Relaxed structures: YSeF

In YSeF, every Y atom was replaced by La or Lu. Each began in the structure of YSeF, and the atoms and the lattice relaxed within its symmetry.

YSeF (P4/nmm), relaxed in LDA (Quantum ESPRESSO):
{"group": "P4/nmm", "origin": 2, "cell": {"a": 3.794, "c": 6.934}, "sites": [["F", "2a", 0.25, 0.75, 0], ["Se", "2c", 0.25, 0.25, 0.3587], ["Y", "2c", 0.25, 0.25, 0.7864]]}

YSeF (P4/nmm), relaxed in r2SCAN+D3(BJ) (our DFT code):
{"group": "P4/nmm", "origin": 2, "cell": {"a": 3.859, "c": 7.041}, "sites": [["F", "2a", 0.25, 0.75, 0], ["Se", "2c", 0.25, 0.25, 0.3552], ["Y", "2c", 0.25, 0.25, 0.785]]}

YSeF (P4/nmm), relaxed in mBEEF (VASP):
{"group": "P4/nmm", "origin": 2, "cell": {"a": 3.887, "c": 7.132}, "sites": [["F", "2a", 0.25, 0.75, 0], ["Se", "2c", 0.25, 0.25, 0.3557], ["Y", "2c", 0.25, 0.25, 0.7829]]}

YSeF (P4/nmm), relaxed in rev-vdW-DF2 (CP2K):
{"group": "P4/nmm", "origin": 2, "cell": {"a": 3.874, "c": 7.079}, "sites": [["F", "2a", 0.25, 0.75, 0], ["Se", "2c", 0.25, 0.25, 0.3572], ["Y", "2c", 0.25, 0.25, 0.7847]]}

LaSeF (P4/nmm), relaxed in r2SCAN+D3(BJ) (our DFT code):
{"group": "P4/nmm", "origin": 2, "cell": {"a": 4.142, "c": 7.129}, "sites": [["F", "2a", 0.25, 0.75, 0], ["La", "2c", 0.25, 0.25, 0.7816], ["Se", "2c", 0.25, 0.25, 0.3487]]}

LaSeF (P4/nmm), relaxed in mBEEF (VASP):
{"group": "P4/nmm", "origin": 2, "cell": {"a": 4.153, "c": 7.228}, "sites": [["F", "2a", 0.25, 0.75, 0], ["La", "2c", 0.25, 0.25, 0.7791], ["Se", "2c", 0.25, 0.25, 0.3509]]}

LaSeF (P4/nmm), relaxed in rev-vdW-DF2 (CP2K):
{"group": "P4/nmm", "origin": 2, "cell": {"a": 4.157, "c": 7.211}, "sites": [["F", "2a", 0.25, 0.75, 0], ["La", "2c", 0.25, 0.25, 0.7814], ["Se", "2c", 0.25, 0.25, 0.3505]]}

LuSeF (P4/nmm), relaxed in mBEEF (VASP):
{"group": "P4/nmm", "origin": 2, "cell": {"a": 3.768, "c": 7.039}, "sites": [["F", "2a", 0.25, 0.75, 0], ["Lu", "2c", 0.25, 0.25, 0.7833], ["Se", "2c", 0.25, 0.25, 0.3576]]}

LuSeF (P4/nmm), relaxed in rev-vdW-DF2 (CP2K):
{"group": "P4/nmm", "origin": 2, "cell": {"a": 3.792, "c": 7.021}, "sites": [["F", "2a", 0.25, 0.75, 0], ["Lu", "2c", 0.25, 0.25, 0.7825], ["Se", "2c", 0.25, 0.25, 0.3579]]}

LaSeF (P4/nmm), held on the lattice of YSeF, relaxed in r2SCAN (our DFT code):
{"group": "P4/nmm", "origin": 2, "cell": {"a": 3.874, "c": 7.079}, "sites": [["F", "2a", 0.25, 0.75, 0], ["La", "2c", 0.25, 0.25, 0.7807], ["Se", "2c", 0.25, 0.25, 0.3584]]}

LaSeF (P4/nmm), held on the lattice of YSeF, relaxed in PBEsol (VASP):
{"group": "P4/nmm", "origin": 2, "cell": {"a": 3.831, "c": 7.021}, "sites": [["F", "2a", 0.25, 0.75, 0], ["La", "2c", 0.25, 0.25, 0.781], ["Se", "2c", 0.25, 0.25, 0.3614]]}

LaSeF (P4/nmm), held on the lattice of YSeF, relaxed in mBEEF (VASP):
{"group": "P4/nmm", "origin": 2, "cell": {"a": 3.887, "c": 7.129}, "sites": [["F", "2a", 0.25, 0.75, 0], ["La", "2c", 0.25, 0.25, 0.7792], ["Se", "2c", 0.25, 0.25, 0.3591]]}

LaSeF (P4/nmm), held on the lattice of YSeF, relaxed in rev-vdW-DF2 (CP2K):
{"group": "P4/nmm", "origin": 2, "cell": {"a": 3.874, "c": 7.079}, "sites": [["F", "2a", 0.25, 0.75, 0], ["La", "2c", 0.25, 0.25, 0.7808], ["Se", "2c", 0.25, 0.25, 0.3599]]}
